Relaxed structures: Fe5Pt4Ni

Biaxial strain was applied to Fe5Pt4Ni in the (001) plane. Positive strain is tensile. Indices refer to the conventional cell of the ordered crystal (Pmmm). On the tetragonal axes of the simpler crystal in which Ni and Pt aren't told apart, (001) is of the type {100}. The atoms and the rest of the lattice relaxed, so that the only stress is the imposed one.

Fe5Pt4Ni (Pmmm), spin-polarized, relaxed in r2SCAN:
{"group": "Pmmm", "cell": {"a": 2.713, "b": 3.669, "c": 13.507}, "sites": [["Fe", "1a", 0, 0, 0], ["Fe", "2q", 0, 0, 0.206], ["Fe", "2q", 0, 0, 0.4105], ["Ni", "1h", 0.5, 0.5, 0.5], ["Pt", "2t", 0.5, 0.5, 0.1024], ["Pt", "2t", 0.5, 0.5, 0.3086]]}

Fe5Pt4Ni (Pmmm), +1.2% biaxial strain in the (001) plane, spin-polarized, relaxed in PBEsol:
{"group": "Pmmm", "cell": {"a": 2.695, "b": 3.72, "c": 13.136}, "sites": [["Fe", "1a", 0, 0, 0], ["Fe", "2q", 0, 0, 0.2039], ["Fe", "2q", 0, 0, 0.4083], ["Ni", "1h", 0.5, 0.5, 0.5], ["Pt", "2t", 0.5, 0.5, 0.1022], ["Pt", "2t", 0.5, 0.5, 0.3079]]}

Fe5Pt4Ni (Pmmm), +1.2% biaxial strain in the (001) plane, spin-polarized, relaxed in r2SCAN:
{"group": "Pmmm", "cell": {"a": 2.746, "b": 3.713, "c": 13.378}, "sites": [["Fe", "1a", 0, 0, 0], ["Fe", "2q", 0, 0, 0.2048], ["Fe", "2q", 0, 0, 0.4095], ["Ni", "1h", 0.5, 0.5, 0.5], ["Pt", "2t", 0.5, 0.5, 0.1023], ["Pt", "2t", 0.5, 0.5, 0.3084]]}

Fe5Pt4Ni (Pmmm), +2.4% biaxial strain in the (001) plane, spin-polarized, relaxed in PBEsol:
{"group": "Pmmm", "cell": {"a": 2.727, "b": 3.764, "c": 13.054}, "sites": [["Fe", "1a", 0, 0, 0], ["Fe", "2q", 0, 0, 0.2038], ["Fe", "2q", 0, 0, 0.4076], ["Ni", "1h", 0.5, 0.5, 0.5], ["Pt", "2t", 0.5, 0.5, 0.1021], ["Pt", "2t", 0.5, 0.5, 0.3078]]}

Fe5Pt4Ni (Pmmm), +2.4% biaxial strain in the (001) plane, spin-polarized, relaxed in r2SCAN:
{"group": "Pmmm", "cell": {"a": 2.778, "b": 3.757, "c": 13.273}, "sites": [["Fe", "1a", 0, 0, 0], ["Fe", "2q", 0, 0, 0.2039], ["Fe", "2q", 0, 0, 0.4087], ["Ni", "1h", 0.5, 0.5, 0.5], ["Pt", "2t", 0.5, 0.5, 0.1022], ["Pt", "2t", 0.5, 0.5, 0.3083]]}

Fe5Pt4Ni (Pmmm), +3.6% biaxial strain in the (001) plane, spin-polarized, relaxed in PBEsol:
{"group": "Pmmm", "cell": {"a": 2.759, "b": 3.808, "c": 12.983}, "sites": [["Fe", "1a", 0, 0, 0], ["Fe", "2q", 0, 0, 0.2037], ["Fe", "2q", 0, 0, 0.4069], ["Ni", "1h", 0.5, 0.5, 0.5], ["Pt", "2t", 0.5, 0.5, 0.1021], ["Pt", "2t", 0.5, 0.5, 0.3079]]}

Fe5Pt4Ni (Pmmm), +3.6% biaxial strain in the (001) plane, spin-polarized, relaxed in r2SCAN:
{"group": "Pmmm", "cell": {"a": 2.811, "b": 3.801, "c": 13.188}, "sites": [["Fe", "1a", 0, 0, 0], ["Fe", "2q", 0, 0, 0.2034], ["Fe", "2q", 0, 0, 0.408], ["Ni", "1h", 0.5, 0.5, 0.5], ["Pt", "2t", 0.5, 0.5, 0.1022], ["Pt", "2t", 0.5, 0.5, 0.3083]]}

Fe5Pt4Ni (Pmmm), +3.6% biaxial strain in the (001) plane, other dimensions held, spin-polarized, relaxed in PBEsol:
{"group": "Pmmm", "cell": {"a": 2.759, "b": 3.808, "c": 13.225}, "sites": [["Fe", "1a", 0, 0, 0], ["Fe", "2q", 0, 0, 0.2037], ["Fe", "2q", 0, 0, 0.4073], ["Ni", "1h", 0.5, 0.5, 0.5], ["Pt", "2t", 0.5, 0.5, 0.1021], ["Pt", "2t", 0.5, 0.5, 0.3078]]}

Fe5Pt4Ni (Pmmm), +3.6% biaxial strain in the (001) plane, other dimensions held, spin-polarized, relaxed in r2SCAN:
{"group": "Pmmm", "cell": {"a": 2.811, "b": 3.801, "c": 13.505}, "sites": [["Fe", "1a", 0, 0, 0], ["Fe", "2q", 0, 0, 0.204], ["Fe", "2q", 0, 0, 0.4089], ["Ni", "1h", 0.5, 0.5, 0.5], ["Pt", "2t", 0.5, 0.5, 0.1022], ["Pt", "2t", 0.5, 0.5, 0.3082]]}
